Trigonal TiPd4AuZn2 from first principles

The starting structure is that of TiPd2Zn (Fm-3m), with half of the Ti replaced by Au in one ordered arrangement.

How was it computed?
We optimised the atoms and lattice with plane-wave PBE, keeping the symmetry. For comparison we relaxed it with the machine-learned potential PET-MAD-S 1.6.

Computing times, on virtual CPUs of a shared Intel Xeon (Granite Rapids) server
Method | k-points | One run
PBE | 9×9×9 | 95 s on 1 CPU
r2SCAN+SOC | 9×9×9 | 15 min on 2 CPUs
PET-MAD-S 1.6 | n/a | under 1 s on 1 CPU
One run is the wall time to compute the 8-atom cell from scratch, at fixed geometry with those k-points, plus any analysis of its bands, orbitals and charges, which differs between methods.

A machine-learned potential finds that this structure, once disturbed, distorts and gains at least 28 meV per atom. The density of states is a broadened average over interpolated bands, and can be 20% or more from the value at the Fermi level itself.

What does the calculation predict?
Property | Method and value
Formation energy (eV/atom) | PBE gives −0.472, PET-MAD-S 1.6 gives −0.500
Volume per atom (Å³) | PBE gives 15.45, PET-MAD-S 1.6 gives 15.06
Density of states at E_F (states/eV per atom) | PBE gives 0.61

It has no band gap in PBE, and the states at the Fermi level are mainly Ti d and Pd d.

What is known of its stability?
At 0 K, PET-MAD-S 1.6 finds almost no stiffness against one strain.

Where are the atoms?
{"space_group": "R-3m (No. 166, hexagonal axes)", "abc_angstrom": [4.418, 4.418, 21.929], "angles": [90, 90, 120], "sites": [["Ti", "3b", 0, 0, 0.5], ["Zn", "6c", 0, 0, 0.2513], ["Pd", "6c", 0, 0, 0.3842], ["Pd", "6c", 0, 0, 0.129], ["Au", "3a", 0, 0, 0]]}